Tetragonal RuNiGeSi from first principles

RuNiGeSi was derived from RuIrGeSi (P4mm; itself made from RuSi by substitution) by replacing Ir by Ni.

We optimised the atoms and lattice with plane-wave PBEsol in Quantum ESPRESSO, keeping the symmetry. For comparison we relaxed it with the machine-learned potential SevenNet-0.

Computing times, on virtual CPUs of a shared server
Method | k-points | One run
PBEsol (Quantum ESPRESSO) | 12×12×6 | 1.8 min on 2 CPUs
LAK (VASP) | 12×12×6 | not given
SevenNet-0 | n/a | under 1 s on 1 CPU
One run is the wall time to compute the 4-atom cell from scratch, at fixed geometry with those k-points, plus any analysis of its bands, orbitals and charges, which differs between methods.

The properties listed below are for a state with no moment on Ni. The plasma energy is the unscreened one, from the bands' slopes on the Fermi surface, which was sampled on a fine grid of its own, and not on the k-mesh. It is not the plasmon's energy, which is shifted by transitions between bands. Among metals that have been measured, Drude fits to optical data mostly come within 10% of such values for simple and noble metals. They are up to about 40% lower for transition metals and their compounds, and lower still for strongly correlated ones. The mean over directions is a root mean square. The product ρλ of resistivity and mean free path follows from the Fermi surface alone, which was sampled on a fine grid of its own, and not on the k-mesh. It assumes one mean free path λ for all electrons, and gives neither ρ nor λ by itself. The smaller it is, the less resistivity a thin film's or wire's surfaces add. As a guide to real films it is rough: among metals that have been measured, fits to resistivity against thickness match it for some, and are larger for most, at times tenfold. The mean over directions is a harmonic one.

data_RuNiGeSi
_symmetry_space_group_name_H-M 'P4mm'
_symmetry_Int_Tables_number 99
_cell_length_a 2.933
_cell_length_b 2.933
_cell_length_c 5.754
_cell_angle_alpha 90
_cell_angle_beta 90
_cell_angle_gamma 90
loop_
_atom_site_label
_atom_site_fract_x
_atom_site_fract_y
_atom_site_fract_z
Si1 0.5 0.5 0.7604
Ge1 0.5 0.5 0.238
Ru1 0 0 0.5186
Ni1 0 0 0.983

At 0 K, PBEsol in the program VASP finds no imaginary vibration at the zone centre, though SevenNet-0 finds it unstable, with imaginary vibration at the zone centre (down to 65i cm⁻¹).

Property | PBEsol | SevenNet-0
Formation energy (eV/atom) | −0.357 | −0.314
Volume per atom (Å³) | 12.37 | 12.70
Drude plasma energy (mean over directions), in eV | 4.84 | n/a
Resistivity times mean free path, ρλ (mean over directions), in 10⁻¹⁶ Ω m² | 12.6 | n/a

It has no band gap in PBEsol. LAK in the program VASP disagrees on the formation energy, giving −0.172 eV/atom.